K3TaSe3Te (Cmc21)

K3TaSe3Te was derived from Rb3NbSe3Te (R3m) by rearranging the Se and Te atoms into a pattern of space group Cm, then replacing Nb by Ta, then replacing Rb by K.

Method
VASP relaxed the cell in HSE06, with PBE PAW potentials (K_sv, Se, Te_GW, Ta_pv), a 450 eV cutoff, Gaussian smearing of 0.02 eV, 25% exact exchange screened at 0.2 1/Å, and energies, forces and stresses corrected to twice the k-points along each axis by r2SCAN's change. A copy was also relaxed with r2SCAN (VASP).

Computing times, on virtual CPUs of a shared Intel Xeon server
Method | k-points | One run
HSE06 (VASP) | 2×2×2 | 7.2 min on 16 CPUs
r2SCAN (VASP) | 3×3×3 | 6.8 min on 2 CPUs
MN15-L (VASP) | 3×3×3 | 23 min on 6 CPUs
HSE12s (VASP) | 2×2×2 | 5.7 min on 16 CPUs
One run is the wall time to compute the 16-atom cell from scratch, at fixed geometry with those k-points, plus any analysis of its bands, orbitals and charges, which differs between methods. Semilocal runs correct the energies, forces and stresses of HSE06 (VASP) for a coarse k-mesh, and a single run's time leaves them out.

Spin-orbit coupling is left out of the properties listed below, though the crystal holds Te. The HSE06 k-mesh is coarse, which can put its gap about 0.05 eV off.

Properties
Band gap (eV): HSE06 gives 2.56, r2SCAN gives 2.06
Formation energy (eV/atom): HSE06 gives −1.162, r2SCAN gives −1.240
Volume per atom (Å³): HSE06 gives 35.30, r2SCAN gives 34.61

In HSE06 the gap is direct; the valence edge is mainly Te p and Se p; the conduction edge is mainly Ta d.

Stability
At 0 K, the machine-learned potential PET-OMat-S finds no imaginary vibration at the zone centre.

Structure
The crystal is orthorhombic (Cmc21). Its primitive cell in POSCAR format:
K3TaSe3Te
1.0
5.8165 -2.7963 5.1185
-5.9548 -3.438 4.8886
-0.4865 -6.4354 -5.1185
Se Te K Ta
6 2 6 2
Direct
0.1472 0.4643 0.4934
0.6307 0.9643 0.01
0.5066 0.4643 0.8528
0.99 0.9643 0.3693
0.4747 0.1275 0.5253
0.6626 0.6275 0.3374
0.0005 0.642 0.9995
0.1367 0.142 0.8633
0.811 0.3818 0.6521
0.3262 0.8818 0.2106
0.3479 0.3818 0.189
0.7894 0.8818 0.6738
0.2921 0.7895 0.7079
0.8451 0.2895 0.1549
0.3207 0.2978 0.6793
0.8166 0.7978 0.1834